Relaxed structures: Ti2FeNi9

In Ti2FeNi9, every Ni atom was replaced by Co, Cu, Pd or Pt. Each began in the structure of Ti2FeNi9, and the atoms and the lattice relaxed within its symmetry.

Ti2FeNi9 (P4/mmm), spin-polarized, relaxed in PBEsol:
{"group": "P4/mmm", "cell": {"a": 3.541, "c": 10.584}, "sites": [["Fe", "1a", 0, 0, 0], ["Ni", "1c", 0.5, 0.5, 0], ["Ni", "2e", 0, 0.5, 0.5], ["Ni", "2h", 0.5, 0.5, 0.332], ["Ni", "4i", 0, 0.5, 0.1624], ["Ti", "2g", 0, 0, 0.3298]]}

Ti2FeCo9 (P4/mmm), spin-polarized, relaxed in r2SCAN (doubtful):
{"group": "P4/mmm", "cell": {"a": 3.583, "c": 10.689}, "sites": [["Co", "1c", 0.5, 0.5, 0], ["Co", "2e", 0, 0.5, 0.5], ["Co", "2h", 0.5, 0.5, 0.3311], ["Co", "4i", 0, 0.5, 0.1613], ["Fe", "1a", 0, 0, 0], ["Ti", "2g", 0, 0, 0.3351]]}

Ti2FeCu9 (P4/mmm), spin-polarized, relaxed in r2SCAN (doubtful):
{"group": "P4/mmm", "cell": {"a": 3.637, "c": 11.488}, "sites": [["Cu", "1c", 0.5, 0.5, 0], ["Cu", "2e", 0, 0.5, 0.5], ["Cu", "2h", 0.5, 0.5, 0.3298], ["Cu", "4i", 0, 0.5, 0.1617], ["Fe", "1a", 0, 0, 0], ["Ti", "2g", 0, 0, 0.3287]]}

Ti2FeCu9 (P4/mmm), spin-polarized, relaxed in HSE06 (doubtful):
{"group": "P4/mmm", "cell": {"a": 3.679, "c": 11.803}, "sites": [["Cu", "1c", 0.5, 0.5, 0], ["Cu", "2e", 0, 0.5, 0.5], ["Cu", "2h", 0.5, 0.5, 0.3278], ["Cu", "4i", 0, 0.5, 0.1614], ["Fe", "1a", 0, 0, 0], ["Ti", "2g", 0, 0, 0.3297]]}

Ti2FePd9 (P4/mmm), spin-polarized, relaxed in HSE06:
{"group": "P4/mmm", "cell": {"a": 3.883, "c": 11.651}, "sites": [["Fe", "1a", 0, 0, 0], ["Pd", "1c", 0.5, 0.5, 0], ["Pd", "2e", 0, 0.5, 0.5], ["Pd", "2h", 0.5, 0.5, 0.3345], ["Pd", "4i", 0, 0.5, 0.1686], ["Ti", "2g", 0, 0, 0.3291]]}

Ti2FePt9 (P4/mmm), spin-polarized, not the ground state, relaxed in r2SCAN:
{"group": "P4/mmm", "cell": {"a": 3.911, "c": 11.717}, "sites": [["Fe", "1a", 0, 0, 0], ["Pt", "1c", 0.5, 0.5, 0], ["Pt", "2e", 0, 0.5, 0.5], ["Pt", "2h", 0.5, 0.5, 0.3337], ["Pt", "4i", 0, 0.5, 0.1673], ["Ti", "2g", 0, 0, 0.3293]]}

Ti2FePt9 (P4/mmm), spin-polarized, not the ground state, relaxed in HSE06:
{"group": "P4/mmm", "cell": {"a": 3.899, "c": 11.715}, "sites": [["Fe", "1a", 0, 0, 0], ["Pt", "1c", 0.5, 0.5, 0], ["Pt", "2e", 0, 0.5, 0.5], ["Pt", "2h", 0.5, 0.5, 0.3344], ["Pt", "4i", 0, 0.5, 0.1691], ["Ti", "2g", 0, 0, 0.3298]]}

Ti2FeCu9 (P4/mmm), held on the lattice of Ti2FeNi9, spin-polarized, relaxed in PBEsol:
{"group": "P4/mmm", "cell": {"a": 3.541, "c": 10.584}, "sites": [["Cu", "1c", 0.5, 0.5, 0], ["Cu", "2e", 0, 0.5, 0.5], ["Cu", "2h", 0.5, 0.5, 0.329], ["Cu", "4i", 0, 0.5, 0.159], ["Fe", "1a", 0, 0, 0], ["Ti", "2g", 0, 0, 0.3269]]}

Ti2FeCu9 (P4/mmm), held on the lattice of Ti2FeNi9, spin-polarized, relaxed in r2SCAN (doubtful):
{"group": "P4/mmm", "cell": {"a": 3.556, "c": 10.647}, "sites": [["Cu", "1c", 0.5, 0.5, 0], ["Cu", "2e", 0, 0.5, 0.5], ["Cu", "2h", 0.5, 0.5, 0.3317], ["Cu", "4i", 0, 0.5, 0.1618], ["Fe", "1a", 0, 0, 0], ["Ti", "2g", 0, 0, 0.3286]]}

Ti2FeCu9 (P4/mmm), held on the lattice of Ti2FeNi9, spin-polarized, relaxed in HSE06 (doubtful):
{"group": "P4/mmm", "cell": {"a": 3.569, "c": 10.652}, "sites": [["Cu", "1c", 0.5, 0.5, 0], ["Cu", "2e", 0, 0.5, 0.5], ["Cu", "2h", 0.5, 0.5, 0.331], ["Cu", "4i", 0, 0.5, 0.1625], ["Fe", "1a", 0, 0, 0], ["Ti", "2g", 0, 0, 0.3288]]}
